Tetragonal TiTaNb2N4 from first principles

The starting structure is that of NbN (Fm-3m), with 1/4 of the Nb replaced by Ti and 1/4 of the Nb replaced by Ta in one ordered arrangement.

Structure relaxed by PBEsol in the program GPAW. Relaxed separately: the machine-learned potential PET-OMat-S and optB86b-vdW (VASP).

Computing times, on virtual CPUs of a shared server
Method | k-points | One run
PBEsol (GPAW) | 11×11×4 | 2.4 min on 4 CPUs
optB86b-vdW (VASP) | 11×11×4 | not given
r2SCAN (VASP) | 11×11×4 | not given
PET-OMat-S | n/a | under 1 s on 1 CPU
One run is the wall time to compute the 8-atom cell from scratch, at fixed geometry with those k-points, plus any analysis of its bands, orbitals and charges, which differs between methods.

A machine-learned potential finds that this structure, once disturbed, distorts and gains at least 51 meV per atom. The density of states is a broadened average over interpolated bands, and can be 20% or more from the value at the Fermi level itself. The k-mesh alone can make changes of about 3% in the density of states, so its trend here is hardly resolved.

data_TiTaNb2N4
_symmetry_space_group_name_H-M 'P4/mmm'
_symmetry_Int_Tables_number 123
_cell_length_a 3.073
_cell_length_b 3.073
_cell_length_c 8.65
_cell_angle_alpha 90
_cell_angle_beta 90
_cell_angle_gamma 90
loop_
_atom_site_label
_atom_site_fract_x
_atom_site_fract_y
_atom_site_fract_z
N1 0 0 0
N2 0.5 0.5 0.2539
N3 0 0 0.5
Ti1 0.5 0.5 0.5
Nb1 0 0 0.2558
Ta1 0.5 0.5 0

Property | Method and value
Formation energy (eV/atom) | PBEsol gives −1.344, PET-OMat-S gives −1.119, optB86b-vdW gives −1.291
Volume per atom (Å³) | PBEsol gives 10.21, PET-OMat-S gives 10.68, optB86b-vdW gives 10.55
Bulk modulus (GPa) | PET-OMat-S gives 292
Density of states at E_F (states/eV per atom) | PBEsol gives 0.45, optB86b-vdW gives 0.48

It has no band gap in PBEsol, and the states at the Fermi level are mainly Nb d and Ti d.

At 0 K, PBEsol in the program VASP finds no imaginary vibration at the zone centre, though PET-OMat-S finds it unstable, with imaginary vibration at the zone centre (down to 194i cm⁻¹).